Relaxed structures: TiCrP

Biaxial strain was applied to TiCrP in the (0001) plane. Positive strain is tensile. Indices refer to the conventional cell of the ordered crystal (P-62m). The atoms and the rest of the lattice relaxed, so that the only stress is the imposed one.

TiCrP (P-62m), relaxed in MS-B86bl (VASP):
{"group": "P-62m", "cell": {"a": 6.391, "c": 3.227}, "sites": [["Cr", "3g", 0, 0.7456, 0.5], ["P", "1a", 0, 0, 0], ["P", "2d", "1/3", "2/3", 0.5], ["Ti", "3f", 0, 0.4033, 0]]}

TiCrP (P-62m), relaxed in HSEsol (our DFT code):
{"group": "P-62m", "cell": {"a": 6.312, "c": 3.163}, "sites": [["Cr", "3g", 0, 0.7443, 0.5], ["P", "1a", 0, 0, 0], ["P", "2d", "1/3", "2/3", 0.5], ["Ti", "3f", 0, 0.4016, 0]]}

TiCrP (P-62m), +0.8% biaxial strain in the (0001) plane, relaxed in r2SCAN (our DFT code):
{"group": "P-62m", "cell": {"a": 6.429, "c": 3.207}, "sites": [["Cr", "3g", 0, 0.7457, 0.5], ["P", "1a", 0, 0, 0], ["P", "2d", "1/3", "2/3", 0.5], ["Ti", "3f", 0, 0.4029, 0]]}

TiCrP (P-62m), +0.8% biaxial strain in the (0001) plane, relaxed in PBEsol (our DFT code):
{"group": "P-62m", "cell": {"a": 6.395, "c": 3.179}, "sites": [["Cr", "3g", 0, 0.7458, 0.5], ["P", "1a", 0, 0, 0], ["P", "2d", "1/3", "2/3", 0.5], ["Ti", "3f", 0, 0.4038, 0]]}

TiCrP (P-62m), +0.8% biaxial strain in the (0001) plane, relaxed in MS-B86bl (VASP):
{"group": "P-62m", "cell": {"a": 6.442, "c": 3.207}, "sites": [["Cr", "3g", 0, 0.7452, 0.5], ["P", "1a", 0, 0, 0], ["P", "2d", "1/3", "2/3", 0.5], ["Ti", "3f", 0, 0.4014, 0]]}

TiCrP (P-62m), +0.8% biaxial strain in the (0001) plane, relaxed in HSEsol (our DFT code):
{"group": "P-62m", "cell": {"a": 6.362, "c": 3.144}, "sites": [["Cr", "3g", 0, 0.7441, 0.5], ["P", "1a", 0, 0, 0], ["P", "2d", "1/3", "2/3", 0.5], ["Ti", "3f", 0, 0.4004, 0]]}

TiCrP (P-62m), +0.8% biaxial strain in the (0001) plane, relaxed in HSE06 (our DFT code):
{"group": "P-62m", "cell": {"a": 6.404, "c": 3.174}, "sites": [["Cr", "3g", 0, 0.744, 0.5], ["P", "1a", 0, 0, 0], ["P", "2d", "1/3", "2/3", 0.5], ["Ti", "3f", 0, 0.3996, 0]]}

TiCrP (P-62m), +1.6% biaxial strain in the (0001) plane, relaxed in r2SCAN (our DFT code):
{"group": "P-62m", "cell": {"a": 6.48, "c": 3.188}, "sites": [["Cr", "3g", 0, 0.7454, 0.5], ["P", "1a", 0, 0, 0], ["P", "2d", "1/3", "2/3", 0.5], ["Ti", "3f", 0, 0.402, 0]]}

TiCrP (P-62m), +1.6% biaxial strain in the (0001) plane, relaxed in PBEsol (our DFT code):
{"group": "P-62m", "cell": {"a": 6.446, "c": 3.159}, "sites": [["Cr", "3g", 0, 0.7455, 0.5], ["P", "1a", 0, 0, 0], ["P", "2d", "1/3", "2/3", 0.5], ["Ti", "3f", 0, 0.4029, 0]]}

TiCrP (P-62m), +1.6% biaxial strain in the (0001) plane, relaxed in MS-B86bl (VASP):
{"group": "P-62m", "cell": {"a": 6.493, "c": 3.189}, "sites": [["Cr", "3g", 0, 0.7449, 0.5], ["P", "1a", 0, 0, 0], ["P", "2d", "1/3", "2/3", 0.5], ["Ti", "3f", 0, 0.3995, 0]]}

TiCrP (P-62m), +1.6% biaxial strain in the (0001) plane, relaxed in HSEsol (our DFT code):
{"group": "P-62m", "cell": {"a": 6.413, "c": 3.126}, "sites": [["Cr", "3g", 0, 0.7439, 0.5], ["P", "1a", 0, 0, 0], ["P", "2d", "1/3", "2/3", 0.5], ["Ti", "3f", 0, 0.3993, 0]]}

TiCrP (P-62m), +1.6% biaxial strain in the (0001) plane, relaxed in HSE06 (our DFT code):
{"group": "P-62m", "cell": {"a": 6.455, "c": 3.156}, "sites": [["Cr", "3g", 0, 0.7438, 0.5], ["P", "1a", 0, 0, 0], ["P", "2d", "1/3", "2/3", 0.5], ["Ti", "3f", 0, 0.3983, 0]]}

TiCrP (P-62m), +2.4% biaxial strain in the (0001) plane, relaxed in r2SCAN (our DFT code):
{"group": "P-62m", "cell": {"a": 6.531, "c": 3.17}, "sites": [["Cr", "3g", 0, 0.7453, 0.5], ["P", "1a", 0, 0, 0], ["P", "2d", "1/3", "2/3", 0.5], ["Ti", "3f", 0, 0.4011, 0]]}

TiCrP (P-62m), +2.4% biaxial strain in the (0001) plane, relaxed in PBEsol (our DFT code):
{"group": "P-62m", "cell": {"a": 6.496, "c": 3.14}, "sites": [["Cr", "3g", 0, 0.7452, 0.5], ["P", "1a", 0, 0, 0], ["P", "2d", "1/3", "2/3", 0.5], ["Ti", "3f", 0, 0.4021, 0]]}

TiCrP (P-62m), +2.4% biaxial strain in the (0001) plane, relaxed in MS-B86bl (VASP):
{"group": "P-62m", "cell": {"a": 6.544, "c": 3.17}, "sites": [["Cr", "3g", 0, 0.7447, 0.5], ["P", "1a", 0, 0, 0], ["P", "2d", "1/3", "2/3", 0.5], ["Ti", "3f", 0, 0.3991, 0]]}

TiCrP (P-62m), +2.4% biaxial strain in the (0001) plane, relaxed in HSEsol (our DFT code):
{"group": "P-62m", "cell": {"a": 6.463, "c": 3.109}, "sites": [["Cr", "3g", 0, 0.7436, 0.5], ["P", "1a", 0, 0, 0], ["P", "2d", "1/3", "2/3", 0.5], ["Ti", "3f", 0, 0.3983, 0]]}

TiCrP (P-62m), +2.4% biaxial strain in the (0001) plane, relaxed in HSE06 (our DFT code):
{"group": "P-62m", "cell": {"a": 6.505, "c": 3.139}, "sites": [["Cr", "3g", 0, 0.7437, 0.5], ["P", "1a", 0, 0, 0], ["P", "2d", "1/3", "2/3", 0.5], ["Ti", "3f", 0, 0.397, 0]]}

TiCrP (P-62m), +2.4% biaxial strain in the (0001) plane, other dimensions held, relaxed in r2SCAN (our DFT code):
{"group": "P-62m", "cell": {"a": 6.531, "c": 3.227}, "sites": [["Cr", "3g", 0, 0.746, 0.5], ["P", "1a", 0, 0, 0], ["P", "2d", "1/3", "2/3", 0.5], ["Ti", "3f", 0, 0.4018, 0]]}

TiCrP (P-62m), +2.4% biaxial strain in the (0001) plane, other dimensions held, relaxed in PBEsol (our DFT code):
{"group": "P-62m", "cell": {"a": 6.496, "c": 3.2}, "sites": [["Cr", "3g", 0, 0.7462, 0.5], ["P", "1a", 0, 0, 0], ["P", "2d", "1/3", "2/3", 0.5], ["Ti", "3f", 0, 0.403, 0]]}

TiCrP (P-62m), +2.4% biaxial strain in the (0001) plane, other dimensions held, relaxed in MS-B86bl (VASP):
{"group": "P-62m", "cell": {"a": 6.544, "c": 3.227}, "sites": [["Cr", "3g", 0, 0.7456, 0.5], ["P", "1a", 0, 0, 0], ["P", "2d", "1/3", "2/3", 0.5], ["Ti", "3f", 0, 0.3989, 0]]}

TiCrP (P-62m), +2.4% biaxial strain in the (0001) plane, other dimensions held, relaxed in HSEsol (our DFT code):
{"group": "P-62m", "cell": {"a": 6.463, "c": 3.163}, "sites": [["Cr", "3g", 0, 0.7443, 0.5], ["P", "1a", 0, 0, 0], ["P", "2d", "1/3", "2/3", 0.5], ["Ti", "3f", 0, 0.3984, 0]]}

TiCrP (P-62m), +2.4% biaxial strain in the (0001) plane, other dimensions held, relaxed in HSE06 (our DFT code):
{"group": "P-62m", "cell": {"a": 6.505, "c": 3.192}, "sites": [["Cr", "3g", 0, 0.7443, 0.5], ["P", "1a", 0, 0, 0], ["P", "2d", "1/3", "2/3", 0.5], ["Ti", "3f", 0, 0.397, 0]]}
